Tetragonal ScHfIr2 from first principles

The starting structure is a calculated one from the Open Quantum Materials Database.

The geometry is from r2SCAN (our DFT code, 500 eV cutoff) under symmetry constraints. Values from PBEsol (our DFT code) follow a separate relaxation.

Computing times, on virtual CPUs of a shared Intel Xeon server
Method | k-points | One run
r2SCAN (our DFT code) | 11×11×11 | 81 s on 1 CPU
r2SCAN (VASP) | 11×11×11 | not given
PBEsol (our DFT code) | 11×11×11 | 68 s on 1 CPU
LAK (VASP) | 11×11×11 | not given
HSE06 (our DFT code) | 9×9×9 | 58 s on 6 CPUs
HISS+SOC (our DFT code) | 9×9×9 | 2.5 min on 16 CPUs
RPA@r2SCAN (VASP) | n/a | not given
One run is the wall time to compute the 4-atom cell from scratch, at fixed geometry with those k-points, plus any analysis of its bands, orbitals and charges, which differs between methods. The RPA's time for a cell covers about twenty starts of its program, on the primitive cell and several k-meshes, which count as one run.

The plasma energy is the unscreened one, from the bands' slopes on the Fermi surface, which was sampled on a fine grid of its own, and not on the k-mesh. It is not the plasmon's energy, which is shifted by transitions between bands. Among metals that have been measured, Drude fits to optical data mostly come within 10% of such values for simple and noble metals. They are up to about 40% lower for transition metals and their compounds, and lower still for strongly correlated ones. The mean over directions is a root mean square, and can be far from the value in any one direction: here the values in the basal plane and along c differ by a factor of up to 2.5. Spin-orbit coupling can matter with Hf and Ir: in tests on metals with 5d elements, it lowered the plasma energy by 5% typically and 17% at most. The product ρλ of resistivity and mean free path follows from the Fermi surface alone, which was sampled on a fine grid of its own, and not on the k-mesh. It assumes one mean free path λ for all electrons, and gives neither ρ nor λ by itself. The smaller it is, the less resistivity a thin film's or wire's surfaces add. As a guide to real films it is rough: among metals that have been measured, fits to resistivity against thickness match it for some, and are larger for most, at times tenfold. The mean over directions is a harmonic one, and can be far from the value in any one direction: here the values in the basal plane and along c differ by a factor of up to 5.3. Spin-orbit coupling can matter with Hf and Ir: in tests on W and Pt, it raised ρλ by 10 to 25%.

{"space_group": "I4/mmm (No. 139)", "abc_angstrom": [4.412, 4.412, 6.977], "angles": [90, 90, 90], "sites": [["Sc", "2a", 0, 0, 0], ["Hf", "2b", 0, 0, 0.5], ["Ir", "4d", 0, 0.5, 0.25]]}

Formation energy (eV/atom): r2SCAN gives −1.071, PBEsol gives −0.951
Volume per atom (Å³): r2SCAN gives 16.98, PBEsol gives 16.64
Drude plasma energy (mean over directions), in eV: r2SCAN gives 5.12, PBEsol gives 5.31
Resistivity times mean free path, ρλ (mean over directions), in 10⁻¹⁶ Ω m²: r2SCAN gives 13.76, PBEsol gives 12.42

It has no band gap in r2SCAN. It has none in HSE06 or HISS+SOC either.

At 0 K, PBEsol finds no imaginary vibration in a supercell of 256 atoms. The RPA's numerical error is about 5 meV per atom in a crystal with a clear gap and 15 in one without, or at times three times that, so it doesn't resolve smaller differences. In RPA@r2SCAN (VASP), at the r2SCAN geometry, this crystal's formation energy from the elements is −1.035 eV/atom.